Relaxed structures: MnCoNi6

Biaxial strain was applied to MnCoNi6 in the (001) plane. Positive strain is tensile. Indices refer to the conventional cell of the ordered crystal (C2/m). On the tetragonal axes of the simpler crystal in which Mn and Co aren't told apart, (001) is of the type {101}. The atoms and the rest of the lattice relaxed, so that the only stress is the imposed one.

MnCoNi6 (C2/m), -1% biaxial strain in the (001) plane, spin-polarized, relaxed in PBE (VASP):
{"group": "C2/m", "cell": {"a": 7.844, "b": 3.515, "c": 7.157, "beta": 116.47}, "sites": [["Co", "2a", 0, 0, 0], ["Mn", "2c", 0, 0, 0.5], ["Ni", "4i", 0.0013, 0.5, 0.246], ["Ni", "4i", 0.2484, 0, 0.371], ["Ni", "4i", 0.2492, 0.5, 0.1221]]}

MnCoNi6 (C2/m), -0.5% biaxial strain in the (001) plane, spin-polarized, relaxed in PBE (VASP):
{"group": "C2/m", "cell": {"a": 7.884, "b": 3.533, "c": 7.127, "beta": 116.53}, "sites": [["Co", "2a", 0, 0, 0], ["Mn", "2c", 0, 0, 0.5], ["Ni", "4i", 0.0016, 0.5, 0.2461], ["Ni", "4i", 0.2485, 0, 0.3711], ["Ni", "4i", 0.2493, 0.5, 0.1221]]}

MnCoNi6 (C2/m), +0.5% biaxial strain in the (001) plane, spin-polarized, relaxed in PBE (VASP):
{"group": "C2/m", "cell": {"a": 7.963, "b": 3.568, "c": 7.065, "beta": 116.6}, "sites": [["Co", "2a", 0, 0, 0], ["Mn", "2c", 0, 0, 0.5], ["Ni", "4i", 0.0022, 0.5, 0.2461], ["Ni", "4i", 0.2487, 0, 0.3712], ["Ni", "4i", 0.2495, 0.5, 0.1219]]}

MnCoNi6 (C2/m), +1% biaxial strain in the (001) plane, spin-polarized, relaxed in PBE (VASP):
{"group": "C2/m", "cell": {"a": 8.003, "b": 3.586, "c": 7.032, "beta": 116.61}, "sites": [["Co", "2a", 0, 0, 0], ["Mn", "2c", 0, 0, 0.5], ["Ni", "4i", 0.0026, 0.5, 0.2461], ["Ni", "4i", 0.2488, 0, 0.3712], ["Ni", "4i", 0.2497, 0.5, 0.1218]]}

MnCoNi6 (C2/m), +1% biaxial strain in the (001) plane, other dimensions held, spin-polarized, relaxed in PBE (VASP):
{"group": "C2/m", "cell": {"a": 8.003, "b": 3.586, "c": 7.111, "beta": 116.8}, "sites": [["Co", "2a", 0, 0, 0], ["Mn", "2c", 0, 0, 0.5], ["Ni", "4i", 0.0023, 0.5, 0.246], ["Ni", "4i", 0.2486, 0, 0.3711], ["Ni", "4i", 0.2495, 0.5, 0.1218]]}
